Relaxed structures: Ta4NbFe

In Ta4NbFe, every Nb atom was replaced by Ti, V or Hf. Each began in the structure of Ta4NbFe, and the atoms and the lattice relaxed within its symmetry.

Ta4TiFe (C2/m), spin-polarized, relaxed in PBEsol:
{"group": "C2/m", "cell": {"a": 9.999, "b": 3.174, "c": 6.433, "beta": 109.42}, "sites": [["Fe", "2c", 0, 0, 0.5], ["Ta", "4i", 0.1577, 0.5, 0.3404], ["Ta", "4i", 0.164, 0.5, 0.8223], ["Ti", "2a", 0, 0, 0]]}

Ta4VFe (C2/m), spin-polarized, relaxed in PBEsol:
{"group": "C2/m", "cell": {"a": 10.067, "b": 3.141, "c": 6.225, "beta": 108.63}, "sites": [["Fe", "2c", 0, 0, 0.5], ["Ta", "4i", 0.1569, 0.5, 0.3306], ["Ta", "4i", 0.1586, 0.5, 0.8262], ["V", "2a", 0, 0, 0]]}

Ta4VFe (C2/m), spin-polarized, relaxed in HSE06 (doubtful):
{"group": "C2/m", "cell": {"a": 10.379, "b": 3.165, "c": 6.309, "beta": 107.37}, "sites": [["Fe", "2c", 0, 0, 0.5], ["Ta", "4i", 0.1543, 0.5, 0.3314], ["Ta", "4i", 0.1615, 0.5, 0.828], ["V", "2a", 0, 0, 0]]}

HfTa4Fe (C2/m), spin-polarized, relaxed in PBEsol:
{"group": "C2/m", "cell": {"a": 10.013, "b": 3.237, "c": 6.629, "beta": 109.73}, "sites": [["Fe", "2c", 0, 0, 0.5], ["Hf", "2a", 0, 0, 0], ["Ta", "4i", 0.1591, 0.5, 0.3503], ["Ta", "4i", 0.1687, 0.5, 0.8175]]}

HfTa4Fe (C2/m), spin-polarized, relaxed in HSE06 (doubtful):
{"group": "C2/m", "cell": {"a": 10.131, "b": 3.378, "c": 6.654, "beta": 108.5}, "sites": [["Fe", "2c", 0, 0, 0.5], ["Hf", "2a", 0, 0, 0], ["Ta", "4i", 0.1599, 0.5, 0.3499], ["Ta", "4i", 0.1783, 0.5, 0.8273]]}
